Relaxed structures: Ca2Ga2O5

The amount of Cd in Ca2Ga2O5 was varied, by putting it in place of one Ga atom (4-fold site) in cells of 36 and 18 atoms. In each cell the atoms and the lattice relaxed.

Ca2Ga2O5 (Ima2), relaxed in r2SCAN:
{"group": "Ima2", "cell": {"a": 14.583, "b": 5.571, "c": 5.351}, "sites": [["Ca", "8c", 0.1071, 0.5277, 0.5033], ["Ga", "4a", 0, 0, 0.5149], ["Ga", "4b", 0.25, 0.0707, 0.4679], ["O", "4b", 0.25, 0.1236, 0.1178], ["O", "8c", 0.0142, 0.2458, 0.2633], ["O", "8c", 0.1411, 0.57, 0.0454]]}

Cd substituting for Ga (4-fold site) in Ca2Ga2O5 (Ima2), 12.5% Cd, spin-polarized, relaxed in r2SCAN:
36
Lattice="0 5.5983 -5.3563 0 -5.5819 -5.3391 -7.4142 2.791 2.6696" pbc="T T T"
O -3.707 2.19 -8.557
O -2.097 -0.338 -8.203
Ga -0.022 0.017 -8.109
Ga -3.707 0.44 -7.835
O -7.267 1.392 -6.765
O -0.147 1.392 -6.765
O -3.707 0.708 -5.946
O -5.337 3.184 -5.672
O -2.077 3.184 -5.672
O -2.103 -2.394 -5.542
Ga -0.05 -2.808 -5.442
Ca -5.832 -0.133 -5.395
Ca -1.582 -0.133 -5.395
Ca -5.794 5.43 -5.354
Ca -1.62 5.43 -5.354
Ga -3.707 2.457 -5.224
O -0.269 -4.186 -4.078
O -7.261 1.441 -4.105
O -0.154 1.441 -4.105
O -3.707 2.309 -3.372
O -5.577 -0.446 -3.023
O -1.837 -0.446 -3.023
O -5.317 5.244 -2.864
Ga -7.392 5.599 -2.769
Ca -5.848 -2.671 -2.68
Ca -1.566 -2.671 -2.68
Ca -5.774 2.968 -2.702
Ca -1.64 2.968 -2.702
Cd -3.707 0.281 -2.535
O -7.09 1.347 -1.443
O -0.324 1.347 -1.443
O -3.707 0.643 -0.354
O -5.311 3.188 -0.203
Ga -7.364 2.774 -0.103
Ga -3.707 2.396 0.241
O -7.145 1.396 1.261

Cd substituting for Ga (4-fold site) in Ca2Ga2O5 (Ima2), 12.5% Cd, spin-polarized, relaxed in PBEsol:
36
Lattice="0 5.6213 -5.3364 0 -5.6115 -5.3261 -7.3636 2.8057 2.663" pbc="T T T"
O -3.682 2.195 -8.527
O -2.079 -0.365 -8.19
Ga -0.01 0.014 -8.079
Ga -3.682 0.438 -7.818
O -7.2 1.391 -6.736
O -0.164 1.391 -6.736
O -3.682 0.71 -5.925
O -5.304 3.218 -5.668
O -2.059 3.218 -5.668
O -2.085 -2.393 -5.549
Ga -0.029 -2.83 -5.425
Ca -5.782 -0.154 -5.368
Ca -1.582 -0.154 -5.368
Ca -5.744 5.448 -5.322
Ca -1.619 5.448 -5.322
Ga -3.682 2.466 -5.208
O -0.282 -4.206 -4.064
O -7.184 1.449 -4.084
O -0.179 1.449 -4.084
O -3.682 2.336 -3.351
O -5.521 -0.484 -3.044
O -1.843 -0.484 -3.044
O -5.285 5.246 -2.863
Ga -7.354 5.625 -2.753
Ca -5.799 -2.673 -2.675
Ca -1.565 -2.673 -2.675
Ca -5.728 2.989 -2.671
Ca -1.636 2.989 -2.671
Cd -3.682 0.309 -2.523
O -7.009 1.344 -1.434
O -0.354 1.344 -1.434
O -3.682 0.647 -0.341
O -5.279 3.218 -0.222
Ga -7.335 2.782 -0.099
Ga -3.682 2.409 0.235
O -7.081 1.406 1.262

Cd substituting for Ga (4-fold site) in Ca2Ga2O5 (Ima2), 25% Cd, spin-polarized, relaxed in r2SCAN:
18
Lattice="0 0.0239 -5.3303 0 5.6086 -0.0253 7.5436 -2.8162 2.6778" pbc="T T T"
O 0.256 4.186 -4.12
O 3.772 3.473 -3.012
O 2.123 0.393 -2.94
O 5.42 0.393 -2.94
Ga 0.036 5.604 -2.791
Ca 1.629 2.662 -2.711
Ca 5.915 2.662 -2.711
Ga 3.772 -0.339 -2.468
O 7.311 -1.381 -1.414
O 0.232 4.227 -1.439
O 3.772 -0.395 -0.596
O 1.874 2.384 -0.278
O 5.669 2.384 -0.278
Ca 1.635 0.128 -0.016
Ca 5.908 0.128 -0.016
Cd 3.772 3.116 0.088
O 7.287 -1.447 1.235
Ga 7.508 -0.029 2.565

Cd substituting for Ga (4-fold site) in Ca2Ga2O5 (Ima2), 25% Cd, spin-polarized, relaxed in PBEsol:
18
Lattice="0 0.0207 -5.3156 0 5.6332 -0.0218 7.4859 -2.827 2.6687" pbc="T T T"
O 0.291 4.195 -4.1
O 3.743 3.494 -3.006
O 2.103 0.417 -2.943
O 5.383 0.417 -2.943
Ga 0.03 5.625 -2.776
Ca 1.633 2.664 -2.686
Ca 5.852 2.664 -2.686
Ga 3.743 -0.342 -2.464
O 7.234 -1.384 -1.403
O 0.251 4.249 -1.425
O 3.743 -0.399 -0.589
O 1.87 2.362 -0.306
O 5.616 2.362 -0.306
Ca 1.633 0.138 -0.006
Ca 5.853 0.138 -0.006
Cd 3.743 3.146 0.088
O 7.194 -1.459 1.237
Ga 7.456 -0.029 2.562
